Crystal record: K5H4F (C2/m)

K5H4F was modelled from Na5H4F (C2/m) by replacing Na by Li, then replacing Li by K.

Our DFT code relaxed the cell in HSE06, with our DFT code's soft PAW datasets, plane waves to 420 eV, Gaussian smearing of 0.02 eV, and energies, forces and stresses corrected to twice the k-points along each axis by r2SCAN's change. A copy was also relaxed with r2SCAN (our DFT code), the machine-learned potential PET-MAD-S 1.6 and the hybrid HISS (our DFT code).

Computing times, on virtual CPUs of a shared Intel Xeon server
Method | k-points | One run
HSE06 (our DFT code) | 4×4×4 | 2.7 min on 2 CPUs
r2SCAN (our DFT code) | 8×8×8 | 1.8 min on 8 CPUs
HISS (our DFT code) | 4×4×4 | 3.2 min on 2 CPUs
PET-MAD-S 1.6 | n/a | under 1 s on 1 CPU
One run is the wall time to compute the 10-atom cell from scratch, at fixed geometry with those k-points, plus any analysis of its bands, orbitals and charges, which differs between methods. Semilocal runs correct the energies, forces and stresses of HSE06 (our DFT code) and HISS (our DFT code) for a coarse k-mesh, and a single run's time leaves them out.

HISS is a doubly range-separated hybrid on PBE, with exact exchange only at middle range. The HSE06 k-mesh is coarse, which can put its gap about 0.05 eV off.

The crystal is monoclinic (C2/m). Its primitive cell in extended XYZ format, in Å:
10
Lattice="0 -3.9561 0 -6.5663 1.9781 -0.0018 -1.7802 1.9781 -8.4425" pbc="T T T"
H -7.166 0 -5.891
H -1.181 0 -2.554
H -3.586 0 -7.577
H -4.761 0 -0.868
F -4.173 1.978 -4.222
K 0 0 0
K -2.993 -1.978 -1.742
K -5.354 1.978 -6.702
K -5.888 0 -3.422
K -2.458 0 -5.022

Band gap (eV): HSE06 gives 4.88, r2SCAN gives 4.24, HISS gives 5.38
Formation energy (eV/atom): HSE06 gives −0.734, r2SCAN gives −0.814, PET-MAD-S 1.6 gives −0.824
Volume per atom (Å³): HSE06 gives 21.93, r2SCAN gives 21.61, PET-MAD-S 1.6 gives 21.40, HISS gives 21.59
Bulk modulus (GPa): PET-MAD-S 1.6 gives 17
Highest TO phonon at Γ (cm⁻¹): HSE06 gives 757, r2SCAN gives 767, PET-MAD-S 1.6 gives 757

AK13 in the program VASP disagrees on the band gap, giving 7.55 eV.

At 0 K, HSE06 finds no imaginary vibration at the zone centre.